Relaxed structures: CdTeMoO6

Biaxial strain was applied to CdTeMoO6 in the (001) plane. Positive strain is tensile. The atoms and the rest of the lattice relaxed, so that the only stress is the imposed one.

CdTeMoO6 (P-421m), -1.2% biaxial strain in the (001) plane, relaxed in PBE+D3(BJ) (VASP):
{"group": "P-42_1m", "cell": {"a": 5.234, "c": 9.16}, "sites": [["Cd", "2b", 0, 0, 0.5], ["Mo", "2c", 0, 0.5, 0.8188], ["O", "4e", 0.185, 0.315, 0.9337], ["O", "4e", 0.1966, 0.6966, 0.3716], ["O", "4e", 0.2176, 0.7176, 0.7168], ["Te", "2c", 0, 0.5, 0.2354]]}

CdTeMoO6 (P-421m), +1.2% biaxial strain in the (001) plane, relaxed in PBE+D3(BJ) (VASP):
{"group": "P-42_1m", "cell": {"a": 5.361, "c": 9.0}, "sites": [["Cd", "2b", 0, 0, 0.5], ["Mo", "2c", 0, 0.5, 0.8166], ["O", "4e", 0.18, 0.32, 0.9338], ["O", "4e", 0.1925, 0.6925, 0.375], ["O", "4e", 0.2169, 0.7169, 0.716], ["Te", "2c", 0, 0.5, 0.2377]]}

CdTeMoO6 (P-421m), +2.4% biaxial strain in the (001) plane, relaxed in PBE+D3(BJ) (VASP):
{"group": "P-42_1m", "cell": {"a": 5.425, "c": 8.922}, "sites": [["Cd", "2b", 0, 0, 0.5], ["Mo", "2c", 0, 0.5, 0.8156], ["O", "4e", 0.1776, 0.3224, 0.9341], ["O", "4e", 0.1904, 0.6904, 0.3767], ["O", "4e", 0.2162, 0.7162, 0.7156], ["Te", "2c", 0, 0.5, 0.2389]]}

CdTeMoO6 (P-421m), +2.4% biaxial strain in the (001) plane, other dimensions held, relaxed in PBE+D3(BJ) (VASP):
{"group": "P-42_1m", "cell": {"a": 5.425, "c": 9.077}, "sites": [["Cd", "2b", 0, 0, 0.5], ["Mo", "2c", 0, 0.5, 0.8142], ["O", "4e", 0.178, 0.322, 0.93], ["O", "4e", 0.1898, 0.6898, 0.3784], ["O", "4e", 0.2163, 0.7163, 0.7153], ["Te", "2c", 0, 0.5, 0.2422]]}
